Relaxed structures from a DFT study of N on F's site in CaF2 (Fm-3m)

They can include metastable forms and reference structures, such as a clean host or a free molecule. Learned potentials proposed many of the starting structures, and made any amorphous part.

A periodic cell (Ca20F39N, charge +2), relaxed in HSE06:
60
Lattice="-2.7192 5.4383 8.1575 8.1575 5.4383 2.7192 -8.1575 5.4383 -2.7192" pbc="T T T"
F -4.286 6.853 -1.355
Ca -2.748 2.799 -0.104
Ca -5.461 5.353 0.013
Ca -0.011 5.442 -0.004
Ca -2.806 8.079 0.029
N 1.073 1.307 1.067
F -0.399 1.435 1.187
F -6.837 6.834 1.182
F -4.095 4.048 1.323
F 1.366 6.777 1.332
F 1.309 9.395 1.338
F -1.376 4.003 1.358
F 1.412 4.146 1.391
F 4.164 4.184 1.397
F -4.116 6.73 1.367
F -4.112 9.48 1.374
F -1.461 9.521 1.376
F -1.369 6.779 1.455
Ca -2.743 5.427 2.729
Ca 2.81 5.51 2.714
Ca -5.447 8.133 2.703
Ca 0.043 2.98 2.848
Ca -0.001 8.114 2.779
Ca -2.829 10.78 2.789
F -1.414 12.29 3.858
F 4.372 6.784 4.038
F -9.503 9.538 3.989
F -1.347 4.164 4.098
F 1.424 4.152 4.117
F -4.051 6.825 4.076
F 1.473 6.812 4.072
F -6.808 9.527 4.082
F -4.152 9.512 4.107
F -1.411 9.531 4.074
F 1.33 9.519 4.073
F -4.183 12.207 4.062
F -1.308 6.846 4.38
Ca -2.758 13.53 5.336
Ca 0.111 5.42 5.426
Ca -2.8 8.234 5.424
Ca 2.73 8.188 5.428
Ca -5.535 10.911 5.445
Ca -0.021 10.904 5.353
F -1.409 12.221 6.702
F 1.337 12.248 6.709
F -3.994 6.692 6.849
F 1.195 6.89 6.8
F -6.842 9.549 6.776
F -4.103 9.52 6.783
F -1.341 9.458 6.777
F 4.099 9.514 6.756
F 1.418 9.616 6.754
F -4.166 12.179 6.833
F -1.501 6.888 7.759
Ca -2.847 15.839 8.039
Ca 2.765 10.924 8.112
Ca -0.005 13.56 8.108
Ca 0.17 8.455 8.183
F 4.004 9.335 9.408
F 1.401 12.296 9.45

A periodic cell (Ca20F39N, charge +1, net moment 1 μB), relaxed in HSE06:
60
Lattice="-2.7192 5.4383 8.1575 8.1575 5.4383 2.7192 -8.1575 5.4383 -2.7192" pbc="T T T"
F -4.061 4.099 -1.347
F -4.363 6.818 -1.349
Ca -2.713 2.772 -0.065
Ca 0.002 5.43 0.01
Ca -2.769 8.13 -0.004
Ca -5.42 5.373 0.068
F -4.059 4.066 1.345
F 1.379 6.794 1.347
F -6.755 6.863 1.304
F -1.364 9.523 1.306
F 1.404 9.548 1.319
N 0.343 1.361 1.367
F -1.351 4.047 1.4
F 1.413 4.057 1.405
F -4.065 6.773 1.371
F -1.348 6.797 1.365
F -4.066 9.5 1.368
Ca -2.709 5.465 2.735
Ca 2.791 5.474 2.716
Ca -5.409 8.161 2.744
Ca 0.022 8.169 2.701
Ca -2.737 10.793 2.769
Ca 0.03 2.993 2.962
F -9.462 9.416 4.003
F -1.358 12.286 4.01
F -4.054 6.799 4.096
F -1.306 6.846 4.108
F 1.448 6.845 4.065
F 4.279 6.79 4.065
F 7.029 6.772 4.056
F -6.783 9.532 4.108
F -4.067 9.494 4.11
F -1.347 9.531 4.072
F 1.365 9.535 4.072
F -4.077 12.191 4.064
F -1.395 4.195 4.16
F 1.431 4.199 4.174
Ca 2.768 8.161 5.428
Ca -5.462 10.869 5.437
Ca 0.002 10.907 5.396
Ca -2.747 13.533 5.391
Ca 0.052 5.515 5.486
Ca -2.695 8.141 5.468
F -4.062 6.739 6.822
F 1.401 6.852 6.814
F -4.06 9.501 6.804
F -1.347 9.523 6.788
F 4.085 9.508 6.761
F 1.373 9.553 6.756
F -4.174 12.192 6.808
F -1.397 12.201 6.768
F 1.359 12.243 6.762
F -1.306 6.768 6.877
Ca -2.707 16.055 7.921
Ca 0.042 8.266 8.087
Ca 2.725 10.881 8.123
Ca 0.02 13.575 8.136
F 4.033 9.404 9.42
F 1.381 9.54 9.496
F 1.385 12.264 9.493

A periodic cell (Ca20F39N, net moment 2 μB), relaxed in HSE06:
60
Lattice="-2.7192 5.4383 8.1575 8.1575 5.4383 2.7192 -8.1575 5.4383 -2.7192" pbc="T T T"
N -6.796 6.801 -1.364
F -4.127 6.796 -1.362
Ca -2.691 2.705 -0.004
Ca -5.426 5.351 0.007
Ca -2.747 8.143 -0.003
F -6.799 6.805 1.308
F -4.064 4.051 1.368
F -1.369 4.094 1.355
F 1.359 4.193 1.357
F -4.086 6.776 1.36
F -1.369 6.799 1.363
F 1.359 6.801 1.357
F 1.359 9.408 1.356
F -4.084 9.512 1.356
F -1.379 9.501 1.354
Ca -0.01 2.812 2.729
Ca -2.725 5.449 2.723
Ca 2.723 5.457 2.719
Ca -0.005 8.145 2.72
Ca -5.438 8.162 2.705
Ca -2.709 10.878 2.715
F -1.37 4.113 4.09
F 1.358 4.1 4.094
F -4.079 6.807 4.076
F -1.36 6.808 4.1
F 1.366 6.802 4.085
F 4.103 6.794 4.076
F 6.846 6.796 4.074
F -9.517 9.507 4.066
F -6.799 9.528 4.08
F -4.079 9.52 4.075
F -1.36 9.529 4.07
F 1.359 9.507 4.085
F -4.079 12.232 4.076
F -1.363 12.264 4.068
Ca -2.719 8.162 5.446
Ca 2.726 8.153 5.441
Ca -5.449 10.878 5.435
Ca -0.001 10.897 5.407
Ca -2.727 13.591 5.429
Ca 0.001 5.458 5.463
F -4.072 6.776 6.791
F -1.359 6.805 6.842
F 1.363 6.826 6.802
F -6.779 9.501 6.797
F -4.074 9.512 6.795
F -1.358 9.539 6.776
F 4.079 9.52 6.795
F 1.371 9.552 6.779
F -4.103 12.232 6.794
F -1.367 12.24 6.786
F 1.359 12.247 6.77
Ca 0.01 8.251 8.141
Ca 2.726 10.887 8.147
Ca -2.733 16.228 8.144
Ca -2.724 10.895 8.151
Ca 0.003 13.582 8.15
F 1.369 9.534 9.514
F 4.064 9.489 9.502
F 1.369 12.238 9.507

A periodic cell (Ca20F39N, charge -1, net moment 1 μB), relaxed in HSE06:
60
Lattice="-2.7192 5.4383 8.1575 8.1575 5.4383 2.7192 -8.1575 5.4383 -2.7192" pbc="T T T"
N -6.798 6.801 -1.363
Ca 0.025 0.088 0.017
Ca -2.749 2.736 0.003
Ca -5.464 5.526 -0.024
Ca -2.69 8.174 -0.009
F -1.365 4.088 1.343
F -1.35 6.802 1.324
F -4.08 4.082 1.371
F 1.359 4.116 1.356
F 4.083 4.088 1.37
F -4.059 6.825 1.368
F 1.36 6.801 1.356
F 4.069 6.802 1.388
F -4.078 9.522 1.364
F -1.364 9.529 1.363
F 1.359 9.486 1.356
F -6.797 6.792 1.528
Ca 0.02 2.637 2.69
Ca -2.715 5.433 2.697
Ca 2.701 5.425 2.713
Ca -5.441 8.155 2.73
Ca 0.003 8.177 2.698
Ca -2.734 10.885 2.713
F -1.372 6.805 3.995
F -1.375 4.082 4.075
F 1.366 4.073 4.079
F -4.079 6.791 4.075
F 1.327 6.8 4.066
F 3.998 6.797 4.087
F 6.625 6.809 4.076
F -9.504 9.513 4.07
F -6.791 9.518 4.074
F -4.079 9.52 4.075
F -1.367 9.518 4.076
F 1.346 9.514 4.08
F -4.079 12.249 4.075
F -1.371 12.215 4.096
Ca -0.006 5.427 5.406
Ca -2.717 8.155 5.42
Ca 2.701 8.169 5.43
Ca -5.424 10.885 5.438
Ca -2.701 13.607 5.44
Ca 0.005 10.866 5.464
F -1.36 6.792 6.622
F -4.099 6.825 6.783
F 1.371 6.777 6.775
F -6.794 9.529 6.787
F -4.08 9.522 6.787
F -1.367 9.511 6.79
F 1.374 9.52 6.795
F 4.079 9.52 6.794
F -6.626 12.248 6.794
F -3.999 12.235 6.783
F -1.328 12.238 6.805
F 1.37 12.243 6.874
Ca -0.021 8.076 8.179
Ca -2.701 10.863 8.157
Ca 2.714 10.872 8.173
Ca -0.003 13.616 8.172
F 4.079 9.52 9.499

A periodic cell (Ca20F39N, charge -2), relaxed in HSE06:
60
Lattice="-2.7192 5.4383 8.1575 8.1575 5.4383 2.7192 -8.1575 5.4383 -2.7192" pbc="T T T"
Ca -8.047 5.555 -2.618
N -6.798 6.801 -1.363
Ca -5.548 5.556 -0.108
Ca -2.751 2.744 0.005
Ca -2.688 8.182 -0.011
F -1.376 4.105 1.313
F -1.351 6.802 1.31
F -4.085 4.061 1.381
F 4.095 4.104 1.399
F 1.359 4.248 1.356
F -4.051 6.834 1.37
F 1.36 6.801 1.356
F 4.07 6.802 1.403
F 1.359 9.354 1.356
F -4.071 9.529 1.376
F -1.376 9.521 1.384
F -6.796 6.786 1.572
Ca 0.105 2.608 2.606
Ca -2.724 5.423 2.676
Ca 2.7 5.434 2.722
Ca -5.435 8.147 2.721
Ca -0.006 8.168 2.696
Ca -2.725 10.893 2.719
F -1.386 6.804 3.971
F -1.385 4.103 4.069
F 1.387 4.08 4.092
F -4.079 6.785 4.076
F 1.312 6.799 4.067
F 3.974 6.798 4.101
F 6.582 6.815 4.077
F -9.474 9.496 4.059
F -6.778 9.511 4.068
F -4.079 9.52 4.075
F -1.379 9.512 4.083
F 1.316 9.497 4.091
F -1.373 12.206 4.103
F -4.079 12.255 4.075
Ca -0.008 5.42 5.403
Ca -2.723 8.147 5.429
Ca 2.679 8.18 5.44
Ca -5.433 10.893 5.431
Ca -2.68 13.618 5.43
Ca 0.008 10.858 5.466
F -1.361 6.787 6.578
F -4.107 6.834 6.782
F 1.372 6.768 6.767
F -6.782 9.521 6.767
F -4.087 9.529 6.775
F -1.387 9.519 6.779
F 1.384 9.541 6.801
F 4.078 9.52 6.795
F -3.975 12.237 6.769
F -1.314 12.237 6.803
F -6.582 12.253 6.793
F 1.385 12.242 6.899
Ca -2.7 10.872 8.148
Ca 2.724 10.861 8.194
Ca 0.006 13.606 8.173
Ca -0.105 8.046 8.264
F 4.085 9.499 9.489

A periodic cell (Ca20F39N, charge +4), relaxed in DD-RSH-CAM:
60
Lattice="-2.7192 5.4383 8.1575 8.1575 5.4383 2.7192 -8.1575 5.4383 -2.7192" pbc="T T T"
F -4.323 6.762 -1.363
N -7.051 6.932 -1.13
Ca -2.682 2.761 -0.146
Ca -0.166 5.588 -0.053
Ca -5.18 5.129 -0.016
Ca -2.895 8.17 0.025
F -6.926 6.806 0.182
F 1.393 9.556 1.312
F -0.204 1.391 1.434
F 1.292 2.79 1.432
F -3.888 4.041 1.354
F -1.203 4.047 1.374
F 3.84 4.096 1.363
F 1.324 6.599 1.37
F -4.368 6.779 1.402
F -1.507 6.892 1.396
F -4.11 9.542 1.429
F -1.355 9.696 1.365
Ca 0.002 8.195 2.749
Ca -2.853 5.638 2.803
Ca 2.884 5.611 2.814
Ca -5.379 8.283 2.856
Ca -2.761 10.759 2.851
Ca -0.436 3.206 3.167
F 1.315 4.1 4.004
F -9.508 9.36 4.002
F -6.819 9.565 4.047
F -1.287 12.297 4.007
F 4.457 6.8 4.055
F 1.501 6.911 4.065
F 1.399 9.717 4.056
F -4.036 12.22 4.061
F -4.113 6.88 4.208
F -1.298 6.911 4.173
F -4.062 9.514 4.171
F -1.369 9.527 4.186
F -1.636 4.394 4.305
Ca 2.845 8.202 5.408
Ca -5.442 10.864 5.408
Ca 0.039 5.565 5.513
Ca -2.893 13.555 5.465
Ca -2.69 8.151 5.563
Ca -0.124 10.782 5.556
F 1.285 12.28 6.529
F 1.501 6.823 6.722
F -6.73 9.432 6.703
F 1.421 9.57 6.718
F -1.497 12.187 6.745
F -4.053 9.548 6.807
F 4.026 9.56 6.779
F -4.276 12.261 6.814
F -4.016 6.733 6.987
F -1.283 6.725 7.04
F -1.335 9.491 7.059
Ca 0.298 8.17 7.919
Ca -2.74 15.96 7.887
Ca 2.684 10.905 8.121
Ca -0.016 13.528 8.066
F 1.381 12.258 9.436
F 3.892 9.438 9.463

A periodic cell (Ca20F39N, charge +3, net moment 1 μB), relaxed in DD-RSH-CAM:
60
Lattice="-2.7192 5.4383 8.1575 8.1575 5.4383 2.7192 -8.1575 5.4383 -2.7192" pbc="T T T"
F -4.276 6.728 -1.385
N -6.883 6.823 -1.202
Ca -2.579 2.669 -0.043
Ca -5.112 5.091 0.013
Ca -0.147 5.619 -0.05
Ca -2.862 8.192 0.03
F -6.941 6.7 0.101
F 1.264 2.684 1.359
F -3.839 4.014 1.396
F 3.826 4.066 1.364
F -1.214 4.247 1.402
F 1.322 6.627 1.393
F -4.335 6.776 1.373
F -1.492 6.91 1.385
F 1.435 9.55 1.377
F -4.092 9.568 1.405
F -1.357 9.558 1.382
Ca -2.781 5.607 2.792
Ca 2.821 5.574 2.804
Ca 0.013 8.187 2.754
Ca -5.362 8.302 2.812
Ca -2.656 10.876 2.77
Ca -0.508 2.995 2.981
F 1.269 3.969 3.925
F -6.804 9.559 4.043
F 4.226 6.816 4.064
F -4.087 6.906 4.125
F 1.428 6.855 4.09
F -9.563 9.491 4.106
F -4.019 9.564 4.117
F 1.461 9.686 4.097
F -3.979 12.271 4.078
F -1.319 6.877 4.156
F 6.981 6.888 4.155
F -1.317 9.537 4.178
F -1.263 12.274 4.206
F -1.558 4.28 4.258
Ca 2.853 8.176 5.416
Ca -5.393 10.859 5.404
Ca 0.005 5.501 5.489
Ca -2.679 8.181 5.515
Ca -2.841 13.63 5.522
Ca -0.101 10.812 5.581
F 1.323 12.292 6.555
F 1.516 6.794 6.722
F -6.655 9.399 6.737
F 1.446 9.573 6.733
F -4.017 6.761 6.804
F -4.014 9.548 6.818
F 4.053 9.58 6.803
F -4.245 12.29 6.808
F -1.446 12.257 6.831
F -1.271 6.793 6.986
F -1.302 9.539 7.062
Ca 0.316 8.165 7.903
Ca 2.717 10.944 8.104
Ca -0.002 13.576 8.104
Ca -2.819 16.153 8.054
F 3.903 9.511 9.52
F 1.38 12.226 9.456

A periodic cell (Ca20F39N, charge +2), relaxed in DD-RSH-CAM:
60
Lattice="-2.7192 5.4383 8.1575 8.1575 5.4383 2.7192 -8.1575 5.4383 -2.7192" pbc="T T T"
F -4.262 6.858 -1.354
Ca -2.768 2.81 -0.111
Ca -5.466 5.365 0.013
Ca -2.802 8.081 0.027
N 1.075 1.304 1.071
F -0.341 1.444 1.177
F -6.841 6.834 1.205
F -4.104 4.05 1.318
F 1.364 6.772 1.329
F 1.299 9.382 1.33
F -1.376 3.998 1.356
F 1.411 4.147 1.39
F 4.165 4.19 1.399
F -4.116 6.734 1.363
F -4.115 9.476 1.373
F -1.466 9.524 1.372
F -1.368 6.777 1.46
Ca -2.752 5.421 2.72
Ca 2.809 5.509 2.712
Ca -5.447 8.133 2.706
Ca -0.001 8.113 2.779
Ca -2.841 10.775 2.793
Ca 0.046 2.977 2.854
F -1.419 12.29 3.86
F 4.372 6.78 4.033
F -9.499 9.537 3.987
F 1.425 4.148 4.115
F -1.345 4.17 4.09
F -4.051 6.822 4.074
F 1.476 6.812 4.069
F -6.808 9.527 4.082
F -4.155 9.511 4.105
F -1.414 9.535 4.074
F 1.323 9.521 4.069
F -4.187 12.211 4.061
F -1.302 6.853 4.384
Ca -2.758 13.531 5.333
Ca 0.119 5.413 5.414
Ca -2.808 8.239 5.411
Ca 2.723 8.199 5.428
Ca -5.533 10.911 5.444
Ca -0.019 10.899 5.36
F -1.409 12.219 6.7
F 1.338 12.248 6.714
F -3.995 6.691 6.847
F 1.192 6.888 6.797
F -4.106 9.516 6.779
F -1.342 9.452 6.778
F 4.101 9.512 6.755
F -6.849 9.558 6.771
F 1.418 9.614 6.759
F -4.162 12.172 6.834
F -1.507 6.895 7.82
Ca -2.847 15.838 8.037
Ca 2.766 10.921 8.113
Ca -0.005 13.557 8.108
Ca 0.179 8.454 8.186
Ca -2.731 10.879 8.153
F 4.01 9.33 9.409
F 1.398 12.298 9.448

A periodic cell (Ca20F39N, charge +1, net moment 1 μB), relaxed in DD-RSH-CAM:
60
Lattice="-2.7192 5.4383 8.1575 8.1575 5.4383 2.7192 -8.1575 5.4383 -2.7192" pbc="T T T"
F -4.053 4.097 -1.343
F -4.363 6.821 -1.347
Ca -2.713 2.766 -0.06
Ca 0.004 5.432 0.015
Ca -2.763 8.124 -0.005
Ca -5.412 5.375 0.071
F -4.058 4.064 1.345
F 1.378 6.796 1.348
F -6.756 6.869 1.314
F -1.369 9.52 1.302
F 1.407 9.545 1.314
N 0.294 1.362 1.367
F -1.35 4.053 1.403
F 1.416 4.062 1.411
F -4.061 6.771 1.371
F -1.344 6.799 1.366
F -4.068 9.499 1.366
Ca -2.703 5.469 2.732
Ca 2.786 5.481 2.714
Ca -5.406 8.156 2.745
Ca 0.025 8.17 2.699
Ca -2.736 10.797 2.766
Ca 0.023 3.011 2.975
F -9.457 9.408 3.998
F -1.353 12.29 4.018
F -4.051 6.798 4.096
F -1.306 6.85 4.107
F 1.444 6.847 4.065
F 4.267 6.786 4.066
F 7.008 6.775 4.057
F -6.781 9.534 4.113
F -4.067 9.497 4.107
F -1.345 9.537 4.068
F 1.367 9.537 4.071
F -4.077 12.189 4.062
F -1.4 4.205 4.17
F 1.436 4.203 4.183
Ca 2.765 8.16 5.423
Ca -5.455 10.868 5.441
Ca 0.005 10.907 5.401
Ca -2.746 13.527 5.392
Ca 0.055 5.519 5.483
Ca -2.69 8.142 5.462
F -4.061 6.736 6.813
F 1.406 6.851 6.816
F -4.054 9.494 6.805
F -1.347 9.521 6.787
F 4.089 9.505 6.758
F 1.377 9.55 6.757
F -4.173 12.186 6.807
F -1.397 12.198 6.769
F 1.36 12.248 6.764
F -1.307 6.762 6.87
Ca -2.72 16.036 7.906
Ca 0.048 8.268 8.085
Ca 2.724 10.882 8.117
Ca 0.02 13.568 8.141
F 4.027 9.395 9.408
F 1.386 9.543 9.497
F 1.39 12.264 9.495

A periodic cell (Ca20F39N, net moment 2 μB), relaxed in DD-RSH-CAM:
60
Lattice="-2.7192 5.4383 8.1575 8.1575 5.4383 2.7192 -8.1575 5.4383 -2.7192" pbc="T T T"
N -6.798 6.801 -1.363
F -4.111 6.796 -1.363
Ca -2.693 2.703 -0.001
Ca -5.405 5.35 0.026
Ca -2.746 8.141 -0.005
F -6.799 6.806 1.323
F -4.06 4.047 1.374
F -1.368 4.095 1.359
F 1.359 4.183 1.356
F -4.08 6.78 1.366
F -1.369 6.798 1.363
F 1.36 6.801 1.356
F 1.359 9.418 1.356
F -4.086 9.512 1.353
F -1.378 9.499 1.351
Ca -0.029 2.814 2.749
Ca -2.726 5.449 2.724
Ca 2.72 5.458 2.718
Ca -0.002 8.143 2.717
Ca -5.44 8.163 2.707
Ca -2.711 10.877 2.714
F -1.377 4.117 4.094
F 1.354 4.102 4.094
F -4.079 6.807 4.076
F -1.36 6.811 4.093
F 1.366 6.803 4.084
F 4.097 6.791 4.076
F 6.83 6.795 4.075
F -9.52 9.506 4.067
F -6.802 9.529 4.083
F -4.079 9.52 4.075
F -1.356 9.528 4.068
F 1.362 9.506 4.083
F -4.079 12.233 4.076
F -1.369 12.261 4.074
Ca -2.718 8.163 5.444
Ca 2.727 8.153 5.441
Ca -5.447 10.877 5.437
Ca 0.002 10.899 5.408
Ca -2.728 13.591 5.429
Ca -0.002 5.46 5.462
F -4.078 6.78 6.785
F -1.36 6.806 6.827
F 1.369 6.822 6.795
F -6.779 9.499 6.8
F -4.071 9.512 6.798
F -1.354 9.541 6.776
F 4.079 9.52 6.795
F 1.376 9.555 6.775
F -4.097 12.23 6.795
F -1.366 12.241 6.785
F 1.359 12.249 6.776
Ca 0.029 8.252 8.121
Ca 2.725 10.887 8.146
Ca -2.753 16.226 8.125
Ca -2.721 10.897 8.152
Ca 0.002 13.582 8.152
F 1.367 9.534 9.511
F 4.059 9.485 9.497
F 1.368 12.237 9.507

A periodic cell (Ca20F39N, charge -1, net moment 1 μB), relaxed in DD-RSH-CAM:
60
Lattice="-2.7192 5.4383 8.1575 8.1575 5.4383 2.7192 -8.1575 5.4383 -2.7192" pbc="T T T"
N -6.798 6.801 -1.363
Ca 0.02 0.079 0.011
Ca -2.747 2.734 0.002
Ca -5.459 5.518 -0.018
Ca -2.691 8.172 -0.008
F -1.367 4.09 1.342
F -1.35 6.802 1.324
F -4.076 4.078 1.374
F 1.359 4.125 1.356
F 4.086 4.091 1.371
F -4.059 6.824 1.37
F 1.36 6.801 1.356
F 4.069 6.802 1.388
F -4.079 9.521 1.364
F -1.367 9.526 1.364
F 1.359 9.477 1.356
F -6.797 6.793 1.535
Ca 0.014 2.646 2.696
Ca -2.715 5.435 2.698
Ca 2.701 5.426 2.713
Ca -5.442 8.156 2.732
Ca 0.003 8.176 2.698
Ca -2.735 10.884 2.713
F -1.372 6.806 3.994
F -1.377 4.086 4.078
F 1.367 4.076 4.082
F -4.079 6.792 4.076
F 1.327 6.8 4.066
F 3.997 6.797 4.087
F 6.618 6.809 4.077
F -9.503 9.511 4.068
F -6.791 9.519 4.075
F -4.079 9.52 4.076
F -1.367 9.519 4.075
F 1.345 9.511 4.083
F -4.079 12.247 4.075
F -1.373 12.217 4.096
Ca -0.005 5.429 5.407
Ca -2.716 8.156 5.419
Ca 2.702 8.167 5.431
Ca -5.423 10.884 5.438
Ca -2.702 13.606 5.439
Ca 0.005 10.868 5.463
F -1.361 6.793 6.615
F -4.099 6.824 6.782
F 1.373 6.778 6.775
F -6.791 9.526 6.787
F -4.079 9.521 6.787
F -1.367 9.514 6.788
F 1.377 9.524 6.792
F 4.079 9.52 6.795
F -6.619 12.247 6.793
F -3.998 12.235 6.783
F -1.328 12.238 6.804
F 1.371 12.244 6.876
Ca -0.015 8.084 8.174
Ca -2.702 10.864 8.157
Ca 2.714 10.873 8.171
Ca -0.003 13.614 8.172
F 4.076 9.516 9.496

A periodic cell (Ca20F39N, charge -2), relaxed in DD-RSH-CAM:
60
Lattice="-2.7192 5.4383 8.1575 8.1575 5.4383 2.7192 -8.1575 5.4383 -2.7192" pbc="T T T"
Ca -8.052 5.547 -2.624
N -6.798 6.801 -1.363
Ca -5.543 5.548 -0.102
Ca -2.751 2.741 0.003
Ca -2.688 8.18 -0.01
F -1.382 4.111 1.309
F -1.351 6.802 1.308
F -4.076 4.053 1.389
F 4.1 4.111 1.403
F 1.359 4.263 1.356
F -4.048 6.837 1.376
F 1.36 6.801 1.356
F 4.07 6.802 1.405
F 1.359 9.339 1.356
F -4.074 9.529 1.376
F -1.381 9.515 1.387
F -6.795 6.787 1.588
Ca 0.098 2.616 2.611
Ca -2.724 5.426 2.679
Ca 2.699 5.438 2.722
Ca -5.436 8.149 2.726
Ca -0.006 8.164 2.695
Ca -2.729 10.891 2.718
F -1.386 6.806 3.966
F -1.393 4.11 4.078
F 1.39 4.086 4.096
F -4.079 6.787 4.076
F 1.311 6.799 4.067
F 3.968 6.797 4.101
F 6.566 6.815 4.078
F -9.47 9.49 4.053
F -6.778 9.511 4.07
F -4.079 9.52 4.075
F -1.379 9.512 4.08
F 1.312 9.491 4.096
F -1.379 12.204 4.106
F -4.079 12.253 4.075
Ca -0.007 5.422 5.404
Ca -2.722 8.149 5.425
Ca 2.682 8.176 5.439
Ca -5.429 10.891 5.432
Ca -2.683 13.614 5.431
Ca 0.006 10.86 5.466
F -1.363 6.787 6.562
F -4.109 6.837 6.775
F 1.379 6.765 6.764
F -6.777 9.515 6.764
F -4.084 9.529 6.775
F -1.39 9.525 6.774
F 1.392 9.549 6.792
F 4.078 9.52 6.795
F -3.97 12.235 6.769
F -1.312 12.237 6.803
F -6.566 12.253 6.792
F 1.385 12.243 6.904
Ca -2.699 10.876 8.148
Ca 2.723 10.864 8.191
Ca 0.006 13.602 8.174
Ca -0.099 8.055 8.259
F 4.076 9.492 9.481

A periodic cell (Ca20F39N, net moment 2 μB), relaxed in HSE06:
60
Lattice="-2.7192 5.4383 8.1575 8.1575 5.4383 2.7192 -8.1575 5.4383 -2.7192" pbc="T T T"
N -6.799 6.797 -1.357
F -4.12 6.799 -1.356
F -4.072 4.076 -1.324
Ca -2.697 2.714 0.009
Ca -0.004 5.43 0.01
Ca -2.743 8.153 -0.003
Ca -5.419 5.418 0.09
F -1.357 6.801 1.343
F -1.368 9.514 1.331
F -4.057 4.065 1.386
F -1.354 4.081 1.386
F 1.359 4.052 1.361
F -4.071 6.8 1.38
F 1.359 6.799 1.359
F 4.077 6.802 1.379
F -4.083 9.516 1.359
F 1.361 9.55 1.361
F -6.797 6.806 1.482
Ca -2.71 5.445 2.728
Ca 2.724 5.432 2.713
Ca -5.44 8.17 2.746
Ca 0.005 8.175 2.701
Ca -2.708 10.873 2.708
Ca -0.015 2.739 2.803
F -1.349 6.814 4.026
F -1.371 4.091 4.106
F 1.362 4.092 4.094
F -4.079 6.803 4.081
F 1.373 6.803 4.066
F 4.1 6.79 4.082
F 6.836 6.795 4.082
F -9.519 9.506 4.075
F -6.805 9.525 4.099
F -4.08 9.529 4.083
F -1.356 9.527 4.063
F 1.361 9.509 4.087
F -4.079 12.227 4.082
F -1.375 12.241 4.091
Ca 0.006 5.454 5.43
Ca 2.733 8.147 5.435
Ca -2.717 8.17 5.417
Ca -2.735 13.584 5.446
Ca -5.453 10.873 5.455
Ca -0.005 10.89 5.451
F -1.361 6.806 6.681
F -4.086 6.799 6.783
F 1.374 6.803 6.791
F -4.073 9.517 6.804
F -1.361 9.534 6.788
F 1.372 9.532 6.777
F 4.078 9.516 6.801
F -4.101 12.229 6.802
F -1.371 12.241 6.814
F 1.35 12.251 6.856
Ca 0.015 8.178 8.077
Ca 2.711 10.883 8.156
Ca -0.002 13.613 8.181
F 1.354 9.52 9.497
F 4.057 9.501 9.498
Ca 5.418 10.857 10.793

A periodic cell (Ca20F39N, charge +3, atomic moments summing to 0.8 μB), relaxed in r2SCAN:
60
Lattice="-2.7192 5.4383 8.1575 8.1575 5.4383 2.7192 -8.1575 5.4383 -2.7192" pbc="T T T"
N -6.895 6.734 -1.52
F -4.143 4.117 -1.372
F -4.314 6.874 -1.351
Ca -2.76 2.811 -0.108
Ca -2.825 8.067 0.035
Ca -5.363 5.338 0.118
F -6.832 6.847 1.148
F -0.124 1.277 1.333
F 1.367 6.816 1.325
F 1.275 9.67 1.315
F -1.339 3.933 1.368
F 1.41 3.962 1.381
F -4.027 4.051 1.362
F 4.168 4.239 1.4
F -4.105 6.748 1.409
F -1.352 6.77 1.441
F -4.127 9.481 1.358
F -1.483 9.522 1.365
Ca 2.803 5.518 2.716
Ca -5.46 8.162 2.709
Ca -2.724 5.458 2.761
Ca -0.011 8.146 2.768
Ca -2.867 10.776 2.785
Ca -0.013 3.033 2.962
F -1.422 12.297 3.817
F 4.347 6.788 4.029
F -9.528 9.532 3.988
F 1.428 4.189 4.123
F 1.452 6.832 4.057
F -4.06 6.851 4.099
F -4.182 9.524 4.108
F 1.347 9.518 4.057
F -6.829 9.553 4.089
F -1.41 9.555 4.063
F -4.196 12.2 4.055
F -1.391 4.199 4.16
F -1.32 6.865 4.347
Ca -0.024 10.92 5.334
Ca -2.78 13.491 5.327
Ca 0.116 5.453 5.421
Ca 2.758 8.183 5.41
Ca -2.804 8.27 5.392
Ca -5.54 10.919 5.453
F 1.456 9.674 6.688
F -1.415 12.193 6.701
F 1.316 12.28 6.697
F 1.2 6.917 6.791
F -1.328 9.381 6.787
F -4.106 9.53 6.78
F 4.105 9.525 6.753
F -4.166 12.172 6.845
F -3.906 6.721 6.935
Ca -2.977 15.776 7.927
F -1.31 6.684 7.973
Ca 0.288 8.52 8.119
Ca -2.732 10.863 8.149
Ca 2.759 10.964 8.079
Ca -0.012 13.59 8.096
F 3.912 9.288 9.326
F 1.415 12.314 9.43
